Hexagonal Er8CoGa3 from first principles

The starting structure is Materials Project mp-862995.

VASP relaxed the atoms and the lattice in PBE, with PBE PAW potentials (Co, Ga_d, Er_3), a 520 eV cutoff, Gaussian smearing of 0.1 eV and 3×3×4 k-points along the computed cell's own vectors. The spins are collinear and spin–orbit coupling is left out, so no moment has an orbital part. An atom's moment is the part within a sphere round it, so the atoms' moments needn't add up to the cell's.

Computing times, on virtual CPUs of a shared Intel Xeon server
Method | k-points | Work | Runs | Total CPU time
PBE (VASP) | 3×3×4 | 1 cell of 24 atoms, relaxed | 3 | 5.7 h
A total includes any relaxation, mostly from another method's geometry, and further runs for band edges, spin states, other properties or references, whose cells and meshes can differ.

The 4f electrons of Er are frozen in the core, as in Er³⁺, so no computed moment includes theirs. By Hund's rules the free ion has 9 μB, from spin and orbit together, and a crystal's field can lower that. The PBE formation energy is against the pure elements, each relaxed by the same method, and has no fitted corrections. In a test on known compounds, such values lay typically 0.05 eV per atom from measured enthalpies, and over 0.18 in one case of ten. It doesn't show whether the crystal is stable against other compounds.

The crystal is hexagonal, P63mc (No. 186), with a = 9.915 Å, c = 6.876 Å. These and the sites are of the conventional cell, and the computed one has 24 atoms.

Element | Site | Position | Spin moment in PBE, without the 4f electrons of Er (μB)
Co | 2b | 1/3, 2/3, 0.0588 | 0.00
Ga | 6c | 0.3268, 0.1634, 0.0412 | 0.00
Er | 2a | 0, 0, 0.2676 | 0.00
Er | 6c | 0.3465, 0.1733, 0.4902 | 0.00
Er | 2b | 2/3, 1/3, 0.1733 | 0.00
Er | 6c | 0.0727, 0.5364, 0.2932 | 0.00

Net spin moment of the 24-atom cell, without the 4f electrons of Er: PBE gives 0.00 μB
Formation energy: PBE gives −0.418 eV/atom
Volume: PBE gives 24.39 Å³ per atom

In PBE the state given has no atom with a moment of 0.1 μB or more, and no gap or one of under 0.1 eV. Its spins started with sizes of 2.5 μB on Co. The crystal was first relaxed from a start with parallel spins, and one other pattern of signs was then tried at that geometry. That ended with much the same moments as the first. An order that wasn't tried may lie lower. The relaxation kept the symmetry of the atoms and their starting spins. Any distortions of under 0.02 Å were then averaged out.